Relaxed structures: Mo2Ru3Ni

Films of Mo2Ru3Ni with (11-20) faces were cut to different thicknesses. Each has the bulk's composition, and bare surfaces. The in-plane lattice was held at the bulk's, and all atoms relaxed.

The (11-20) surface of Mo2Ru3Ni (P-6m2), 4.1 Å film, spin-polarized, relaxed in PBEsol:
18
Lattice="12.7257 0 0 0 4.7151 0 0 0 15.7225" pbc="T T F"
Ru 2.096 0.892 6.639
Ru 6.363 0.867 6.589
Ru 10.63 0.892 6.639
Mo 4.18 2.287 6.561
Mo 8.546 2.287 6.561
Ni 0 2.149 6.766
Mo 4.235 0.105 7.861
Mo 8.491 0.105 7.861
Ru 6.363 3.118 7.861
Ru 2.189 3.221 7.861
Ru 10.537 3.221 7.861
Ni 0 4.488 7.861
Ni 0 2.149 8.957
Ru 2.096 0.892 9.083
Ru 6.363 0.867 9.133
Ru 10.63 0.892 9.083
Mo 4.18 2.287 9.162
Mo 8.546 2.287 9.162

The (11-20) surface of Mo2Ru3Ni (P-6m2), 4.1 Å film, spin-polarized, relaxed in r2SCAN (doubtful):
18
Lattice="12.7942 0 0 0 4.7436 0 0 0 15.7225" pbc="T T F"
Ru 2.124 0.893 6.631
Ru 6.397 0.868 6.581
Ru 10.671 0.893 6.631
Mo 4.211 2.293 6.561
Mo 8.583 2.293 6.561
Ni 0 2.195 6.771
Mo 4.253 0.111 7.861
Mo 8.542 0.111 7.861
Ru 6.397 3.129 7.861
Ru 2.208 3.234 7.861
Ru 10.587 3.234 7.861
Ni 0 4.516 7.861
Ni 0 2.195 8.951
Ru 2.124 0.893 9.091
Ru 6.397 0.868 9.141
Ru 10.671 0.893 9.091
Mo 4.211 2.293 9.161
Mo 8.583 2.293 9.161

The (11-20) surface of Mo2Ru3Ni (P-6m2), 5.4 Å film, spin-polarized, relaxed in PBEsol:
24
Lattice="12.7257 0 0 0 4.7151 0 0 0 17.0838" pbc="T T F"
Mo 4.213 2.267 6.549
Mo 8.513 2.267 6.549
Ru 6.363 0.87 6.609
Ru 2.121 0.93 6.664
Ru 10.605 0.93 6.664
Ni 0 2.174 6.909
Mo 4.199 0.026 7.835
Mo 8.527 0.026 7.835
Ru 6.363 3.153 7.84
Ni 0 4.549 7.843
Ru 2.121 3.192 7.86
Ru 10.605 3.192 7.86
Ru 2.121 0.835 9.223
Ru 6.363 0.795 9.243
Ru 10.605 0.835 9.223
Ni 0 2.191 9.241
Mo 4.199 2.384 9.249
Mo 8.527 2.384 9.249
Ni 0 4.531 10.175
Ru 2.121 3.287 10.42
Ru 10.605 3.287 10.42
Ru 6.363 3.228 10.475
Mo 4.213 4.624 10.534
Mo 8.513 4.624 10.534

The (11-20) surface of Mo2Ru3Ni (P-6m2), 5.4 Å film, spin-polarized, relaxed in r2SCAN (doubtful):
24
Lattice="12.7942 0 0 0 4.7436 0 0 0 17.0838" pbc="T T F"
Ru 2.158 0.915 6.621
Ru 6.397 0.865 6.573
Ru 10.636 0.915 6.621
Mo 4.259 2.291 6.558
Mo 8.535 2.291 6.558
Ni 0 2.23 6.919
Mo 4.208 0.023 7.821
Mo 8.587 0.023 7.821
Ni 0 4.617 7.841
Ru 2.144 3.194 7.864
Ru 6.397 3.158 7.866
Ru 10.65 3.194 7.864
Ru 2.144 0.822 9.22
Ru 6.397 0.787 9.218
Ru 10.65 0.822 9.22
Ni 0 2.245 9.243
Mo 4.208 2.395 9.262
Mo 8.587 2.395 9.262
Ni 0 4.602 10.165
Ru 6.397 3.237 10.511
Ru 2.158 3.287 10.462
Ru 10.636 3.287 10.462
Mo 4.259 4.663 10.526
Mo 8.535 4.663 10.526

The (11-20) surface of Mo2Ru3Ni (P-6m2), 6.8 Å film, spin-polarized, relaxed in PBEsol:
30
Lattice="12.7257 0 0 0 4.7151 0 0 0 18.445" pbc="T T F"
Mo 4.151 2.265 6.511
Mo 8.575 2.265 6.511
Ru 6.363 0.868 6.573
Ru 2.051 0.87 6.657
Ru 10.675 0.87 6.657
Ni 0 2.224 6.906
Mo 4.198 0.091 7.779
Mo 8.528 0.091 7.779
Ru 6.363 3.144 7.815
Ru 2.144 3.19 7.844
Ru 10.581 3.19 7.844
Ni 0 4.556 7.969
Ru 2.128 0.756 9.223
Ru 6.363 0.762 9.223
Ru 10.597 0.756 9.223
Ni 0 2.282 9.223
Mo 4.193 2.39 9.223
Mo 8.533 2.39 9.223
Ni 0 4.556 10.476
Ru 6.363 3.144 10.631
Ru 2.144 3.19 10.601
Ru 10.581 3.19 10.601
Mo 4.198 0.091 10.666
Mo 8.528 0.091 10.666
Ni 0 2.224 11.539
Ru 2.051 0.87 11.788
Ru 10.675 0.87 11.788
Ru 6.363 0.868 11.872
Mo 4.151 2.265 11.934
Mo 8.575 2.265 11.934

The (11-20) surface of Mo2Ru3Ni (P-6m2), 6.8 Å film, spin-polarized, relaxed in r2SCAN (doubtful):
30
Lattice="12.7942 0 0 0 4.7436 0 0 0 18.445" pbc="T T F"
Mo 4.193 2.271 6.499
Mo 8.601 2.271 6.499
Ru 2.074 0.882 6.643
Ru 6.397 0.858 6.559
Ru 10.72 0.882 6.643
Ni 0 2.244 6.91
Mo 4.212 0.097 7.771
Mo 8.582 0.097 7.771
Ru 2.173 3.202 7.824
Ru 6.397 3.152 7.803
Ru 10.621 3.202 7.824
Ni 0 4.589 7.965
Ru 2.144 0.763 9.223
Ru 6.397 0.759 9.223
Ru 10.651 0.763 9.223
Ni 0 2.331 9.223
Mo 4.219 2.407 9.223
Mo 8.575 2.407 9.223
Ni 0 4.589 10.48
Ru 2.173 3.202 10.621
Ru 6.397 3.152 10.642
Ru 10.621 3.202 10.621
Mo 4.212 0.097 10.674
Mo 8.582 0.097 10.674
Ni 0 2.244 11.535
Ru 2.074 0.882 11.802
Ru 10.72 0.882 11.802
Ru 6.397 0.858 11.886
Mo 4.193 2.271 11.946
Mo 8.601 2.271 11.946

The (11-20) surface of Mo2Ru3Ni (P-6m2), 8.2 Å film, spin-polarized, relaxed in PBEsol:
36
Lattice="12.7257 0 0 0 4.7151 0 0 0 19.8063" pbc="T T F"
Mo 4.141 2.259 6.526
Mo 8.585 2.259 6.526
Ru 6.363 0.871 6.558
Ru 2.053 0.851 6.668
Ru 10.673 0.851 6.668
Ni 0 2.153 6.998
Mo 4.211 0.076 7.778
Mo 8.515 0.076 7.778
Ru 6.363 3.126 7.801
Ru 2.121 3.173 7.855
Ru 10.605 3.173 7.855
Ni 0 4.54 8.009
Ru 2.122 0.815 9.215
Ru 6.363 0.804 9.202
Ru 10.604 0.815 9.215
Mo 4.188 2.395 9.183
Mo 8.537 2.395 9.183
Ni 0 2.375 9.33
Ni 0 0.017 10.476
Mo 4.188 0.037 10.623
Mo 8.537 0.037 10.623
Ru 2.122 3.173 10.592
Ru 6.363 3.162 10.605
Ru 10.604 3.173 10.592
Ni 0 2.183 11.797
Ru 2.121 0.816 11.951
Ru 6.363 0.768 12.006
Ru 10.605 0.816 11.951
Mo 4.211 2.433 12.029
Mo 8.515 2.433 12.029
Ni 0 4.511 12.809
Ru 2.053 3.208 13.139
Ru 10.673 3.208 13.139
Ru 6.363 3.229 13.249
Mo 4.141 4.616 13.281
Mo 8.585 4.616 13.281

The (11-20) surface of Mo2Ru3Ni (P-6m2), 8.2 Å film, spin-polarized, relaxed in r2SCAN (doubtful):
36
Lattice="12.7942 0 0 0 4.7436 0 0 0 19.8063" pbc="T T F"
Ru 6.397 0.867 6.546
Mo 4.187 2.273 6.513
Mo 8.607 2.273 6.513
Ru 2.076 0.862 6.636
Ru 10.718 0.862 6.636
Ni 0 2.168 7.017
Mo 4.227 0.08 7.764
Mo 8.567 0.08 7.764
Ru 6.397 3.139 7.79
Ru 2.148 3.189 7.84
Ru 10.646 3.189 7.84
Ni 0 4.55 7.991
Ru 2.137 0.82 9.202
Ru 6.397 0.806 9.194
Ru 10.657 0.82 9.202
Mo 4.207 2.407 9.185
Mo 8.587 2.407 9.185
Ni 0 2.415 9.332
Ni 0 0.043 10.474
Mo 4.207 0.035 10.621
Mo 8.587 0.035 10.621
Ru 2.137 3.192 10.605
Ru 6.397 3.178 10.612
Ru 10.657 3.192 10.605
Ni 0 2.178 11.815
Ru 2.148 0.818 11.966
Ru 6.397 0.767 12.016
Ru 10.646 0.818 11.966
Mo 4.227 2.452 12.042
Mo 8.567 2.452 12.042
Ni 0 4.539 12.789
Ru 2.076 3.233 13.17
Ru 10.718 3.233 13.17
Ru 6.397 3.238 13.26
Mo 4.187 4.645 13.293
Mo 8.607 4.645 13.293
